Na2NiGeO4 (Pc)

The starting structure is that of Na2MgSiO4 (Pc), with Mg replaced by Ni, and Si replaced by Ge.

VASP relaxed the atoms and the lattice in PBE+U, with PBE PAW potentials (O, Na_pv, Ni_pv, Ge_d), a 520 eV cutoff, Gaussian smearing of 0.05 eV, U = 6.2 eV on Ni d and 5×4×3 k-points along the computed cell's own vectors. r2SCAN was run once at that geometry, with no U, from the same starting spins. The spins are collinear and spin–orbit coupling is left out, so no moment has an orbital part. An atom's moment is the part within a sphere round it, so the atoms' moments needn't add up to the cell's. In a test, such moments on V to Ni lay typically 0.2 to 0.4 μB from measured ordered moments. In a test, a search of spin orders like the one below ended with antiparallel spins for three in four known antiferromagnets, and with parallel ones for seven in eight ferromagnets.

Computing times, on virtual CPUs of a shared server
Method | k-points | Work | Runs | Total CPU time
PBE+U (VASP) | 5×4×3 | 1 cell of 16 atoms, relaxed | 5 | 5.9 h
r2SCAN (VASP) | 5×4×3 | 1 cell of 16 atoms, fixed geometry | 1 | 1.9 h
A total includes any relaxation, mostly from another method's geometry, and further runs for band edges, spin states, other properties or references, whose cells and meshes can differ.

The PBE+U formation energy is against the pure elements, each relaxed by the same method but with no U on Ni. It includes the fitted corrections of Wang et al. (2021) that the Materials Project uses: −0.687 eV for each O and −2.541 eV for each Ni. In a test on known compounds, such values lay typically 0.05 eV per atom from measured enthalpies, and over 0.18 in one case of ten. It doesn't show whether the crystal is stable against other compounds.

The crystal is monoclinic, Pc (No. 7), with a = 5.365 Å, b = 5.806 Å, c = 8.898 Å, β = 127.0°. These and the sites are of the conventional cell, and the computed one has 16 atoms.

Element | Site | Position | Spin moment in PBE+U (μB) | Spin moment in r2SCAN (μB)
O | 2a | 0.5933, 0.2091, 0.9542 | 0.03 | 0.06
O | 2a | 0.1233, 0.1573, 0.5429 | 0.02 | 0.04
O | 2a | 0.9398, 0.7038, 0.2740 | 0.03 | 0.05
O | 2a | 0.2953, 0.3833, 0.2191 | 0.03 | 0.06
Na | 2a | 0.7628, 0.3362, 0.2508 | 0.00 | 0.00
Na | 2a | 0.5057, 0.1705, 0.4930 | 0.00 | 0.00
Ni | 2a | 0.0046, 0.1799, 0.0025 | 1.80 | 1.68
Ge | 2a | 0.2427, 0.6803, 0.2472 | 0.01 | 0.01

Property | Method and value
Net spin moment of the 16-atom cell | PBE+U gives 4.00 μB, r2SCAN gives 4.00 μB
Formation energy | PBE+U gives −1.879 eV/atom
Volume | PBE+U gives 13.83 Å³ per atom

In PBE+U the state given has parallel spins, and a gap at the computed k-points. Its spins started with sizes of 3 μB on Ni. The crystal was first relaxed from a start with parallel spins, and one other pattern of signs was then tried at that geometry. The first state is the one given. The other had antiparallel spins that cancel, and lay within 1 meV per atom of Ni of it, above or below. So small a difference leaves the true order open. The relaxation kept the symmetry of the atoms and their starting spins. Any distortions of under 0.02 Å were then averaged out.